Crystal record: Pd2CuZn6 (P-62m)

Pd2CuZn6 was modelled from Pd2AuZn6 (P-62m) by replacing Au by Cu.

We optimised the atoms and lattice with plane-wave r2SCAN, keeping the symmetry. For comparison we relaxed it with PBEsol and the machine-learned potential MACE-MPA-0.

Computing times, on virtual CPUs of a shared AMD EPYC server
Method | k-points | One run
r2SCAN | 5×5×11 | 52 s on 1 CPU
PBEsol | 5×5×11 | 28 s on 1 CPU
r2SCAN+SOC | 5×5×11 | 1.9 min on 1 CPU
HSE06 | 5×5×10 | 68 s on 6 CPUs
HSEsol+SOC | 5×5×10 | 4.1 min on 16 CPUs
MACE-MPA-0 | n/a | under 1 s on 1 CPU
One run is the wall time to compute the 9-atom cell from scratch, at fixed geometry with those k-points, plus any analysis of its bands, orbitals and charges, which differs between methods.

The resistivity is only the part that phonons cause in a perfect, ordered crystal, by the Boltzmann equation with harmonic phonons and no thermal expansion. In tests, half of 74 compounds measured 1.1 to 2 times r2SCAN's value, or 1.2 to 2.1 times PBEsol's, in part from their defects. A quarter measured more, carbides often several times as much, and a few about a third less than was computed. The mean over directions is the inverse of the mean conductivity, and is near a polycrystal's value.

The crystal is hexagonal (P-62m). Its primitive cell in extended XYZ format, in Å:
9
Lattice="7.2843 0 0 -3.6421 6.3084 0 0 0 2.7102" pbc="T T T"
Zn 2.145 0 0
Zn 2.57 4.451 0
Zn -1.072 1.857 0
Zn 4.635 0 1.355
Zn 1.325 2.294 1.355
Zn -2.317 4.014 1.355
Pd 0 4.206 0
Pd 3.642 2.103 0
Cu 0 0 1.355

Method | Formation energy (eV/atom) | Volume per atom (Å³) | Resistivity from phonons at 300 K (mean over directions), in μΩ cm | Bulk modulus (GPa)
r2SCAN | −0.269 | 13.84 | 7.9 | n/a
PBEsol | −0.264 | 13.64 | 7.5 | 131
MACE-MPA-0 | −0.257 | 14.53 | n/a | 98

It has no band gap in r2SCAN. It has none in HSE06 or HSEsol+SOC either.

At 0 K, r2SCAN finds no imaginary vibration in a supercell of 180 atoms.